HfZrSi4N6 (P3m1)

This crystal was derived from HfZrTi4N6 (P3m1; itself made from TiN by substitution) by replacing Ti by Si.

How was it computed?
PBEsol: plane-wave DFT (Quantum ESPRESSO), gave the structure
PET-OMat-S: machine-learned potential, relaxed for itself
PBE: plane-wave DFT (VASP), relaxed for itself

Computing times, on virtual CPUs of a shared server
Method | k-points | One run
PBEsol (Quantum ESPRESSO) | 13×13×3 | 8 min on 8 CPUs
PBE (VASP) | 13×13×3 | not given
rSCAN (VASP) | 13×13×3 | not given
HSE06 (VASP) | 7×7×1 | not given
PET-OMat-S | n/a | under 1 s on 1 CPU
One run is the wall time to compute the 12-atom cell from scratch, at fixed geometry with those k-points, plus any analysis of its bands, orbitals and charges, which differs between methods.

An atom moved by 1.5 Å as the cell relaxed, so its bonds may not be those that it was built with. The cell's proportions changed by 31% as it relaxed. A machine-learned potential finds that this structure, once disturbed, distorts and gains at least 134 meV per atom. The density of states is a broadened average over interpolated bands, and can be 20% or more from the value at the Fermi level itself.

Where are the atoms?
The crystal is trigonal (P3m1). Its primitive cell in POSCAR format:
HfZrSi4N6
1.0
2.824 0 0
-1.412 2.4456 0
0 0 18.094
N Si Zr Hf
6 4 1 1
Direct
0 0 0.2373
0.3333 0.6667 0.4252
0.6667 0.3333 0.5375
0 0 0.7281
0.3333 0.6667 0.0018
0.6667 0.3333 0.1249
0 0 0.0337
0.3333 0.6667 0.1814
0 0 0.4818
0.6667 0.3333 0.7845
0.3333 0.6667 0.6324
0.6667 0.3333 0.3314

What is known of its stability?
At 0 K, PET-OMat-S finds it unstable, with imaginary vibration at the zone centre (down to 157i cm⁻¹).

What does the calculation predict?
Formation energy (eV/atom): PBEsol gives −0.833, PET-OMat-S gives −0.656, PBE gives −0.616
Volume per atom (Å³): PBEsol gives 10.41, PET-OMat-S gives 10.64, PBE gives 10.94
Density of states within 0.4 eV of E_F (states/eV per atom): PBEsol gives 0.10, PBE gives 0.10

It has no band gap in PBEsol, and the states at the Fermi level are mainly Zr d and Hf d.